Relaxed structures: ZrO2

Films of ZrO2 with (001) faces were cut to different thicknesses. Each has the bulk's composition, and bare surfaces. The in-plane lattice was held at the bulk's, and all atoms relaxed.

The (001) surface of ZrO2 (I41/amd), 5.3 Å film, relaxed in PBEsol (Quantum ESPRESSO):
6
Lattice="3.9998 0 0 0 3.9998 0 0 0 16.7027" pbc="T T F"
O 0 0 6.51
Zr 0 2 7.068
O 2 2 7.576
O 0 2 9.126
Zr 2 2 9.634
O 2 0 10.193

The (001) surface of ZrO2 (I41/amd), 8.0 Å film, relaxed in PBEsol (Quantum ESPRESSO):
9
Lattice="3.9998 0 0 0 3.9998 0 0 0 19.3679" pbc="T T F"
O 0 0 6.523
Zr 0 2 7.069
O 2 2 7.563
O 0 2 9.15
Zr 2 2 9.684
O 2 0 10.218
O 2 2 11.805
Zr 2 0 12.299
O 0 0 12.845

The (001) surface of ZrO2 (I41/amd), 10.7 Å film, relaxed in PBEsol (Quantum ESPRESSO):
12
Lattice="3.9998 0 0 0 3.9998 0 0 0 22.033" pbc="T T F"
O 0 0 6.522
Zr 0 2 7.069
O 2 2 7.562
O 0 2 9.152
Zr 2 2 9.678
O 2 0 10.205
O 2 2 11.828
Zr 2 0 12.355
O 0 0 12.881
O 2 0 14.471
Zr 0 0 14.964
O 0 2 15.511

The (001) surface of ZrO2 (I41/amd), 13.3 Å film, relaxed in PBEsol (Quantum ESPRESSO):
15
Lattice="3.9998 0 0 0 3.9998 0 0 0 24.6982" pbc="T T F"
O 0 0 6.524
Zr 0 2 7.07
O 2 2 7.564
O 0 2 9.153
Zr 2 2 9.679
O 2 0 10.205
O 2 2 11.831
Zr 2 0 12.349
O 0 0 12.868
O 2 0 14.494
Zr 0 0 15.019
O 0 2 15.546
O 0 0 17.135
Zr 0 2 17.628
O 2 2 18.175
